Relaxed structures: WSSe

A uniaxial stress strained a sheet of WSSe along a shortest lattice vector. Positive strain is tensile. The atoms and the rest of the lattice relaxed, so that the only stress is the imposed one.

A sheet of WSSe, relaxed in r2SCAN (VASP):
6
Lattice="3.2485 0 0 0 5.6139 0 0 0 16.4721" pbc="T T F"
Se 1.624 4.517 6.522
S 0 1.711 6.727
W 1.624 0.775 8.24
W 0 3.582 8.234
S 1.624 4.518 9.747
Se 0 1.71 9.951

A sheet of WSSe, relaxed in PBEsol (Quantum ESPRESSO):
6
Lattice="3.2059 0 0 0 5.54 0 0 0 16.4721" pbc="T T F"
Se 1.603 4.457 6.514
S 0 1.689 6.714
W 1.603 0.765 8.238
W 0 3.535 8.236
S 1.603 4.459 9.76
Se 0 1.687 9.96

A sheet of WSSe, relaxed in vdW-DF-C09 (SIESTA):
6
Lattice="3.2302 0 0 0 5.571 0 0 0 16.4721" pbc="T T F"
Se 1.615 4.483 6.476
S 0 1.697 6.706
W 1.615 0.77 8.238
W 0 3.555 8.235
S 1.615 4.483 9.767
Se 0 1.697 9.998

A sheet of WSSe, +1% uniaxial strain along a shortest lattice vector, relaxed in r2SCAN (VASP):
6
Lattice="3.2811 0 0 0 5.6013 0 0 0 16.4721" pbc="T T F"
Se 1.641 4.506 6.526
S 0 1.706 6.732
W 1.641 0.776 8.239
W 0 3.577 8.234
S 1.641 4.506 9.742
Se 0 1.705 9.947

A sheet of WSSe, +1% uniaxial strain along a shortest lattice vector, relaxed in PBEsol (Quantum ESPRESSO):
6
Lattice="3.238 0 0 0 5.5292 0 0 0 16.4721" pbc="T T F"
Se 1.619 4.447 6.519
S 0 1.684 6.719
W 1.619 0.767 8.238
W 0 3.531 8.236
S 1.619 4.448 9.755
Se 0 1.683 9.955

A sheet of WSSe, +1% uniaxial strain along a shortest lattice vector, relaxed in vdW-DF-C09 (SIESTA):
6
Lattice="3.2625 0 0 0 5.5593 0 0 0 16.4721" pbc="T T F"
Se 1.631 4.472 6.48
S 0 1.692 6.711
W 1.631 0.771 8.238
W 0 3.551 8.236
S 1.631 4.472 9.762
Se 0 1.692 9.994

A sheet of WSSe, +2% uniaxial strain along a shortest lattice vector, relaxed in r2SCAN (VASP):
6
Lattice="3.3136 0 0 0 5.5884 0 0 0 16.4721" pbc="T T F"
Se 1.657 4.494 6.53
S 0 1.701 6.736
W 1.657 0.777 8.239
W 0 3.571 8.235
S 1.657 4.495 9.737
Se 0 1.699 9.943

A sheet of WSSe, +2% uniaxial strain along a shortest lattice vector, relaxed in PBEsol (Quantum ESPRESSO):
6
Lattice="3.27 0 0 0 5.5179 0 0 0 16.4721" pbc="T T F"
Se 1.635 4.437 6.523
S 0 1.679 6.724
W 1.635 0.768 8.238
W 0 3.527 8.236
S 1.635 4.438 9.749
Se 0 1.678 9.951

A sheet of WSSe, +2% uniaxial strain along a shortest lattice vector, relaxed in vdW-DF-C09 (SIESTA):
6
Lattice="3.2948 0 0 0 5.5476 0 0 0 16.4721" pbc="T T F"
Se 1.647 4.461 6.484
S 0 1.687 6.717
W 1.647 0.773 8.238
W 0 3.546 8.236
S 1.647 4.461 9.757
Se 0 1.687 9.99

A sheet of WSSe, +4% uniaxial strain along a shortest lattice vector, relaxed in r2SCAN (VASP):
6
Lattice="3.3786 0 0 0 5.5612 0 0 0 16.4721" pbc="T T F"
Se 1.689 4.469 6.538
S 0 1.69 6.746
W 1.689 0.779 8.239
W 0 3.56 8.235
S 1.689 4.47 9.728
Se 0 1.688 9.935

A sheet of WSSe, +4% uniaxial strain along a shortest lattice vector, relaxed in PBEsol (Quantum ESPRESSO):
6
Lattice="3.3341 0 0 0 5.4932 0 0 0 16.4721" pbc="T T F"
Se 1.667 4.413 6.532
S 0 1.668 6.735
W 1.667 0.771 8.237
W 0 3.517 8.236
S 1.667 4.415 9.739
Se 0 1.667 9.942

A sheet of WSSe, +4% uniaxial strain along a shortest lattice vector, relaxed in vdW-DF-C09 (SIESTA):
6
Lattice="3.3594 0 0 0 5.5223 0 0 0 16.4721" pbc="T T F"
Se 1.68 4.438 6.492
S 0 1.676 6.727
W 1.68 0.775 8.238
W 0 3.536 8.236
S 1.68 4.437 9.747
Se 0 1.676 9.982

A sheet of WSSe, +4% uniaxial strain along a shortest lattice vector, other dimensions held, relaxed in r2SCAN (VASP):
6
Lattice="3.3786 0 0 0 5.6142 0 0 0 16.4721" pbc="T T F"
Se 1.689 4.513 6.543
S 0 1.707 6.75
W 1.689 0.784 8.239
W 0 3.591 8.235
S 1.689 4.514 9.723
Se 0 1.705 9.93

A sheet of WSSe, +4% uniaxial strain along a shortest lattice vector, other dimensions held, relaxed in PBEsol (Quantum ESPRESSO):
6
Lattice="3.3341 0 0 0 5.54 0 0 0 16.4721" pbc="T T F"
Se 1.667 4.452 6.537
S 0 1.684 6.739
W 1.667 0.775 8.237
W 0 3.545 8.236
S 1.667 4.454 9.734
Se 0 1.682 9.937

A sheet of WSSe, +4% uniaxial strain along a shortest lattice vector, other dimensions held, relaxed in vdW-DF-C09 (SIESTA):
6
Lattice="3.3594 0 0 0 5.5709 0 0 0 16.4721" pbc="T T F"
Se 1.68 4.478 6.497
S 0 1.692 6.732
W 1.68 0.78 8.238
W 0 3.565 8.236
S 1.68 4.478 9.742
Se 0 1.692 9.977
